Monoclinic BaNiFeF7 from first principles

The starting structure is that of BaCuFeF7 (C2), with Fe replaced by Ni, and Cu replaced by Fe.

Method
VASP relaxed the atoms and the lattice in PBE+U, with PBE PAW potentials (F, Fe_pv, Ni_pv, Ba_sv_GW), a 520 eV cutoff, Gaussian smearing of 0.05 eV, U = 5.3 eV on Fe d, U = 6.2 eV on Ni d and 3×3×5 k-points along the computed cell's own vectors. r2SCAN was run once at that geometry, with no U, from the same starting spins. The spins are collinear and spin–orbit coupling is left out, so no moment has an orbital part. An atom's moment is the part within a sphere round it, so the atoms' moments needn't add up to the cell's. In a test, such moments on V to Ni lay typically 0.2 to 0.4 μB from measured ordered moments. In a test, a search of spin orders like the one below ended with antiparallel spins for three in four known antiferromagnets, and with parallel ones for seven in eight ferromagnets.

Computing times, on virtual CPUs of a shared server
Method | k-points | Work | Runs | Total CPU time
PBE+U (VASP) | 3×3×5 | 1 cell of 20 atoms, relaxed | 12 | 9.4 h
r2SCAN (VASP) | 3×3×5 | 1 cell of 20 atoms, fixed geometry | 1 | 94 min
A total includes any relaxation, mostly from another method's geometry, and further runs for band edges, spin states, other properties or references, whose cells and meshes can differ.

The PBE+U formation energy is against the pure elements, each relaxed by the same method but with no U on Fe or Ni. It includes the fitted corrections of Wang et al. (2021) that the Materials Project uses: −0.462 eV for each F, −2.256 eV for each Fe and −2.541 eV for each Ni. In a test on known compounds, such values lay typically 0.05 eV per atom from measured enthalpies, and over 0.18 in one case of ten. It doesn't show whether the crystal is stable against other compounds.

Structure
The crystal is monoclinic (C2). Its 20-atom cell in JSON:
{"lattice_angstrom": [[5.471, -5.0085, 0.0967], [5.471, 5.0085, 0.0967], [-2.6865, 0.0, 4.9318]], "species": ["F", "F", "F", "F", "F", "F", "F", "F", "F", "F", "F", "F", "F", "F", "Fe", "Fe", "Ni", "Ni", "Ba", "Ba"], "fractional": [[0.6747, 0.5867, 0.2661], [0.4133, 0.3253, 0.7339], [0.3329, 0.4135, 0.2323], [0.5865, 0.6671, 0.7677], [0.0347, 0.4763, 0.4841], [0.5237, 0.9653, 0.5159], [0.9683, 0.5423, 0.0316], [0.4577, 0.0317, 0.9684], [0.8227, 0.9175, 0.2505], [0.0825, 0.1773, 0.7495], [0.1801, 0.0743, 0.2637], [0.9257, 0.8199, 0.7363], [0.19, 0.81, 0.5], [0.8071, 0.1929, 0.0], [0.92, 0.7017, 0.3668], [0.2983, 0.08, 0.6332], [0.0783, 0.2976, 0.1324], [0.7024, 0.9217, 0.8676], [0.6765, 0.3235, 0.5], [0.3246, 0.6754, 0.0]]}

Spin moments in μB, in the same order of atoms:
PBE+U: 0.10 −0.10 0.03 −0.03 0.09 −0.09 0.09 −0.09 0.07 −0.07 −0.06 0.06 0.00 0.00 4.41 −4.41 1.83 −1.83 0.00 0.00
r2SCAN: 0.13 −0.13 0.04 −0.04 0.11 −0.11 0.12 −0.12 0.08 −0.08 −0.08 0.08 0.00 0.00 4.26 −4.26 1.74 −1.74 0.00 0.00

Results
Net spin moment of the 20-atom cell: PBE+U gives 0.00 μB, r2SCAN gives 0.00 μB
Formation energy: PBE+U gives −3.054 eV/atom
Volume: PBE+U gives 13.64 Å³ per atom

In PBE+U the state given has antiparallel spins that cancel, and a gap at the computed k-points. Its spins started with sizes of 5 μB on Fe and 3 μB on Ni. The crystal was first relaxed from a start with parallel spins, and two other patterns of signs were then tried at that geometry. The lower lay 17 meV per atom of Fe or Ni below the first state, so it was relaxed in its turn and is the one given. The first had parallel spins, with a net moment of 14.00 μB for this cell. An order that wasn't tried may lie lower. The relaxation kept the symmetry of the atoms and their starting spins. Any distortions of under 0.02 Å were then averaged out.